Relaxed structures: LaYGa2

In LaYGa2, one Ga atom in 16 was replaced by Cd, Sn or Hg. All runs used one cell of 32 atoms, in which the atoms and the lattice relaxed.

LaYGa2 (P4/mmm), relaxed in PBEsol (our DFT code):
{"group": "P4/mmm", "cell": {"a": 3.616, "c": 7.238}, "sites": [["Ga", "2h", 0.5, 0.5, 0.2732], ["La", "1a", 0, 0, 0], ["Y", "1b", 0, 0, 0.5]]}

LaYGa2 (P4/mmm), relaxed in SOGGA (VASP):
{"group": "P4/mmm", "cell": {"a": 3.601, "c": 7.209}, "sites": [["Ga", "2h", 0.5, 0.5, 0.2728], ["La", "1a", 0, 0, 0], ["Y", "1b", 0, 0, 0.5]]}

LaYGa2 (P4/mmm), relaxed in HSE06 (our DFT code):
{"group": "P4/mmm", "cell": {"a": 3.674, "c": 7.32}, "sites": [["Ga", "2h", 0.5, 0.5, 0.2733], ["La", "1a", 0, 0, 0], ["Y", "1b", 0, 0, 0.5]]}

Cd substituting for Ga in LaYGa2 (P4/mmm), 1 in 16, relaxed in r2SCAN (our DFT code):
{"group": "I4mm", "cell": {"a": 10.422, "c": 14.658}, "sites": [["Cd", "2a", 0, 0, 0.1134], ["Ga", "2a", 0, 0, 0.3823], ["Ga", "2a", 0, 0, 0.6138], ["Ga", "2a", 0, 0, 0.8887], ["Ga", "4b", 0, 0.5, 0.1115], ["Ga", "4b", 0, 0.5, 0.3886], ["Ga", "8c", 0.2447, 0.2447, 0.1124], ["Ga", "8c", 0.2496, 0.2496, 0.3875], ["La", "8d", 0, 0.2481, 0.7488], ["La", "8d", 0, 0.2566, 0.2526], ["Y", "8d", 0, 0.2474, 0.502], ["Y", "8d", 0, 0.2531, 0.9972]]}

Cd substituting for Ga in LaYGa2 (P4/mmm), 1 in 16, relaxed in PBEsol (our DFT code):
{"group": "I4mm", "cell": {"a": 10.265, "c": 14.508}, "sites": [["Cd", "2a", 0, 0, 0.1139], ["Ga", "2a", 0, 0, 0.3817], ["Ga", "2a", 0, 0, 0.6146], ["Ga", "2a", 0, 0, 0.8878], ["Ga", "4b", 0, 0.5, 0.1122], ["Ga", "4b", 0, 0.5, 0.3879], ["Ga", "8c", 0.2454, 0.2454, 0.1132], ["Ga", "8c", 0.2496, 0.2496, 0.3867], ["La", "8d", 0, 0.2482, 0.749], ["La", "8d", 0, 0.2563, 0.2525], ["Y", "8d", 0, 0.2473, 0.5018], ["Y", "8d", 0, 0.2529, 0.9973]]}

Cd substituting for Ga in LaYGa2 (P4/mmm), 1 in 16, relaxed in SOGGA (VASP):
{"group": "I4mm", "cell": {"a": 10.218, "c": 14.461}, "sites": [["Cd", "2a", 0, 0, 0.1355], ["Ga", "2a", 0, 0, 0.3626], ["Ga", "2a", 0, 0, 0.6348], ["Ga", "2a", 0, 0, 0.8689], ["Ga", "4b", 0, 0.5, 0.1379], ["Ga", "4b", 0, 0.5, 0.3621], ["Ga", "8c", 0.2455, 0.2455, 0.1365], ["Ga", "8c", 0.2496, 0.2496, 0.8635], ["La", "8d", 0, 0.2484, 0.501], ["La", "8d", 0, 0.2565, 0.9976], ["Y", "8d", 0, 0.2471, 0.7482], ["Y", "8d", 0, 0.2527, 0.2527]]}

Cd substituting for Ga in LaYGa2 (P4/mmm), 1 in 16, relaxed in HSE06 (our DFT code):
{"group": "I4mm", "cell": {"a": 10.435, "c": 14.666}, "sites": [["Cd", "2a", 0, 0, 0.1136], ["Ga", "2a", 0, 0, 0.3819], ["Ga", "2a", 0, 0, 0.6141], ["Ga", "2a", 0, 0, 0.8881], ["Ga", "4b", 0, 0.5, 0.1123], ["Ga", "4b", 0, 0.5, 0.3878], ["Ga", "8c", 0.2449, 0.2449, 0.113], ["Ga", "8c", 0.2497, 0.2497, 0.3868], ["La", "8d", 0, 0.2478, 0.7488], ["La", "8d", 0, 0.2559, 0.2525], ["Y", "8d", 0, 0.2475, 0.502], ["Y", "8d", 0, 0.2531, 0.9973]]}

Sn substituting for Ga in LaYGa2 (P4/mmm), 1 in 16, relaxed in r2SCAN (our DFT code):
{"group": "I4mm", "cell": {"a": 10.417, "c": 14.698}, "sites": [["Ga", "2a", 0, 0, 0.387], ["Ga", "2a", 0, 0, 0.6132], ["Ga", "2a", 0, 0, 0.886], ["Ga", "4b", 0, 0.5, 0.1133], ["Ga", "4b", 0, 0.5, 0.3867], ["Ga", "8c", 0.2487, 0.2487, 0.6128], ["Ga", "8c", 0.2497, 0.2497, 0.3874], ["La", "8d", 0, 0.2494, 0.7498], ["La", "8d", 0, 0.2542, 0.2519], ["Sn", "2a", 0, 0, 0.1133], ["Y", "8d", 0, 0.249, 0.5004], ["Y", "8d", 0, 0.2549, 0.9978]]}

Sn substituting for Ga in LaYGa2 (P4/mmm), 1 in 16, relaxed in PBEsol (our DFT code):
{"group": "I4mm", "cell": {"a": 10.255, "c": 14.551}, "sites": [["Ga", "2a", 0, 0, 0.3645], ["Ga", "2a", 0, 0, 0.6358], ["Ga", "2a", 0, 0, 0.8639], ["Ga", "4b", 0, 0.5, 0.1358], ["Ga", "4b", 0, 0.5, 0.3642], ["Ga", "8c", 0.2491, 0.2491, 0.6362], ["Ga", "8c", 0.2497, 0.2497, 0.8635], ["La", "8d", 0, 0.2493, 0.5003], ["La", "8d", 0, 0.2542, 0.9981], ["Sn", "2a", 0, 0, 0.136], ["Y", "8d", 0, 0.2489, 0.7495], ["Y", "8d", 0, 0.255, 0.2524]]}

Sn substituting for Ga in LaYGa2 (P4/mmm), 1 in 16, relaxed in SOGGA (VASP):
{"group": "I4mm", "cell": {"a": 10.209, "c": 14.491}, "sites": [["Ga", "2a", 0, 0, 0.3647], ["Ga", "2a", 0, 0, 0.6357], ["Ga", "2a", 0, 0, 0.8642], ["Ga", "4b", 0, 0.5, 0.1357], ["Ga", "4b", 0, 0.5, 0.3643], ["Ga", "8c", 0.2494, 0.2494, 0.636], ["Ga", "8c", 0.2497, 0.2497, 0.8637], ["La", "8d", 0, 0.2494, 0.5003], ["La", "8d", 0, 0.2542, 0.998], ["Sn", "2a", 0, 0, 0.1357], ["Y", "8d", 0, 0.2489, 0.7494], ["Y", "8d", 0, 0.2549, 0.2524]]}

Sn substituting for Ga in LaYGa2 (P4/mmm), 1 in 16, relaxed in HSE06 (our DFT code):
{"group": "I4mm", "cell": {"a": 10.417, "c": 14.715}, "sites": [["Ga", "2a", 0, 0, 0.3867], ["Ga", "2a", 0, 0, 0.6139], ["Ga", "2a", 0, 0, 0.8853], ["Ga", "4b", 0, 0.5, 0.1141], ["Ga", "4b", 0, 0.5, 0.3859], ["Ga", "8c", 0.2484, 0.2484, 0.6137], ["Ga", "8c", 0.2497, 0.2497, 0.3867], ["La", "8d", 0, 0.2496, 0.75], ["La", "8d", 0, 0.2532, 0.2516], ["Sn", "2a", 0, 0, 0.1133], ["Y", "8d", 0, 0.2492, 0.5003], ["Y", "8d", 0, 0.2546, 0.9981]]}

Hg substituting for Ga in LaYGa2 (P4/mmm), 1 in 16, relaxed in r2SCAN (our DFT code):
{"group": "I4mm", "cell": {"a": 10.416, "c": 14.672}, "sites": [["Ga", "2a", 0, 0, 0.384], ["Ga", "2a", 0, 0, 0.6132], ["Ga", "2a", 0, 0, 0.8866], ["Ga", "4b", 0, 0.5, 0.1121], ["Ga", "4b", 0, 0.5, 0.3883], ["Ga", "8c", 0.247, 0.247, 0.1126], ["Ga", "8c", 0.2497, 0.2497, 0.3875], ["Hg", "2a", 0, 0, 0.1107], ["La", "8d", 0, 0.2491, 0.7494], ["La", "8d", 0, 0.2546, 0.2522], ["Y", "8d", 0, 0.2485, 0.5013], ["Y", "8d", 0, 0.2523, 0.9982]]}

Hg substituting for Ga in LaYGa2 (P4/mmm), 1 in 16, relaxed in PBEsol (our DFT code):
{"group": "I4mm", "cell": {"a": 10.261, "c": 14.522}, "sites": [["Ga", "2a", 0, 0, 0.3636], ["Ga", "2a", 0, 0, 0.6361], ["Ga", "2a", 0, 0, 0.8663], ["Ga", "4b", 0, 0.5, 0.137], ["Ga", "4b", 0, 0.5, 0.3626], ["Ga", "8c", 0.2474, 0.2474, 0.1366], ["Ga", "8c", 0.2497, 0.2497, 0.8633], ["Hg", "2a", 0, 0, 0.1391], ["La", "8d", 0, 0.2488, 0.5006], ["La", "8d", 0, 0.2544, 0.9978], ["Y", "8d", 0, 0.2484, 0.7487], ["Y", "8d", 0, 0.2527, 0.2519]]}

Hg substituting for Ga in LaYGa2 (P4/mmm), 1 in 16, relaxed in SOGGA (VASP):
{"group": "I4mm", "cell": {"a": 10.218, "c": 14.464}, "sites": [["Ga", "2a", 0, 0, 0.3638], ["Ga", "2a", 0, 0, 0.6357], ["Ga", "2a", 0, 0, 0.8666], ["Ga", "4b", 0, 0.5, 0.137], ["Ga", "4b", 0, 0.5, 0.3627], ["Ga", "8c", 0.2475, 0.2475, 0.1364], ["Ga", "8c", 0.2498, 0.2498, 0.8635], ["Hg", "2a", 0, 0, 0.1386], ["La", "8d", 0, 0.2489, 0.5006], ["La", "8d", 0, 0.2544, 0.9978], ["Y", "8d", 0, 0.2483, 0.7487], ["Y", "8d", 0, 0.2526, 0.2519]]}

Hg substituting for Ga in LaYGa2 (P4/mmm), 1 in 16, relaxed in HSE06 (our DFT code):
{"group": "I4mm", "cell": {"a": 10.429, "c": 14.68}, "sites": [["Ga", "2a", 0, 0, 0.3835], ["Ga", "2a", 0, 0, 0.6137], ["Ga", "2a", 0, 0, 0.8865], ["Ga", "4b", 0, 0.5, 0.113], ["Ga", "4b", 0, 0.5, 0.3874], ["Ga", "8c", 0.2469, 0.2469, 0.1133], ["Ga", "8c", 0.2498, 0.2498, 0.3868], ["Hg", "2a", 0, 0, 0.1104], ["La", "8d", 0, 0.2489, 0.7494], ["La", "8d", 0, 0.2537, 0.252], ["Y", "8d", 0, 0.2485, 0.5014], ["Y", "8d", 0, 0.2525, 0.9983]]}
